Relaxed structures: Pd2Te3

In Pd2Te3, every Te atom was replaced by S or Se. Each began in the structure of Pd2Te3, and the atoms and the lattice relaxed within its symmetry.

Pd2Te3 (R-3), relaxed in r2SCAN (VASP):
{"group": "R-3", "cell": {"a": 7.102, "c": 16.831}, "sites": [["Pd", "3a", 0, 0, 0], ["Pd", "3b", 0, 0, 0.5], ["Pd", "6c", 0, 0, 0.17], ["Te", "18f", 0.0019, 0.3383, 0.0846]]}

Pd2Te3 (R-3), relaxed in PBEsol (VASP):
{"group": "R-3", "cell": {"a": 7.061, "c": 16.234}, "sites": [["Pd", "3a", 0, 0, 0], ["Pd", "3b", 0, 0, 0.5], ["Pd", "6c", 0, 0, 0.1708], ["Te", "18f", 0.0019, 0.3417, 0.0824]]}

Pd2Te3 (R-3), relaxed in MS-PBEl (VASP):
{"group": "R-3", "cell": {"a": 7.087, "c": 16.39}, "sites": [["Pd", "3a", 0, 0, 0], ["Pd", "3b", 0, 0, 0.5], ["Pd", "6c", 0, 0, 0.1712], ["Te", "18f", 0.0022, 0.339, 0.084]]}

Pd2S3 (R-3), relaxed in PBEsol (VASP):
{"group": "R-3", "cell": {"a": 6.119, "c": 16.619}, "sites": [["Pd", "3a", 0, 0, 0], ["Pd", "3b", 0, 0, 0.5], ["Pd", "6c", 0, 0, 0.1744], ["S", "18f", 0.0066, 0.3252, 0.0905]]}

Pd2S3 (R-3), relaxed in MS-PBEl (VASP):
{"group": "R-3", "cell": {"a": 6.143, "c": 17.248}, "sites": [["Pd", "3a", 0, 0, 0], ["Pd", "3b", 0, 0, 0.5], ["Pd", "6c", 0, 0, 0.1731], ["S", "18f", 0.0062, 0.3225, 0.0924]]}

Pd2Se3 (R-3), relaxed in r2SCAN (VASP):
{"group": "R-3", "cell": {"a": 6.497, "c": 17.157}, "sites": [["Pd", "3a", 0, 0, 0], ["Pd", "3b", 0, 0, 0.5], ["Pd", "6c", 0, 0, 0.172], ["Se", "18f", 0.0027, 0.6622, 0.755]]}

Pd2Se3 (R-3), relaxed in PBEsol (VASP):
{"group": "R-3", "cell": {"a": 6.519, "c": 16.148}, "sites": [["Pd", "3a", 0, 0, 0], ["Pd", "3b", 0, 0, 0.5], ["Pd", "6c", 0, 0, 0.1725], ["Se", "18f", 0.0008, 0.3302, 0.5814]]}

Pd2Se3 (R-3), relaxed in MS-PBEl (VASP):
{"group": "R-3", "cell": {"a": 6.504, "c": 17.251}, "sites": [["Pd", "3a", 0, 0, 0], ["Pd", "3b", 0, 0, 0.5], ["Pd", "6c", 0, 0, 0.1726], ["Se", "18f", 0.0055, 0.6791, 0.0905]]}

Pd2Se3 (R-3), held on the lattice of Pd2Te3, relaxed in r2SCAN (VASP):
{"group": "R-3", "cell": {"a": 7.102, "c": 16.832}, "sites": [["Pd", "3a", 0, 0, 0], ["Pd", "3b", 0, 0, 0.5], ["Pd", "6c", 0, 0, 0.1772], ["Se", "18f", 0.007, 0.3131, 0.0969]]}

Pd2Se3 (R-3), held on the lattice of Pd2Te3, relaxed in PBEsol (VASP):
{"group": "R-3", "cell": {"a": 7.061, "c": 16.234}, "sites": [["Pd", "3a", 0, 0, 0], ["Pd", "3b", 0, 0, 0.5], ["Pd", "6c", 0, 0, 0.1785], ["Se", "18f", 0.0072, 0.3145, 0.0971]]}

Pd2Se3 (R-3), held on the lattice of Pd2Te3, relaxed in MS-PBEl (VASP):
{"group": "R-3", "cell": {"a": 7.087, "c": 16.39}, "sites": [["Pd", "3a", 0, 0, 0], ["Pd", "3b", 0, 0, 0.5], ["Pd", "6c", 0, 0, 0.1776], ["Se", "18f", 0.0075, 0.3136, 0.0973]]}
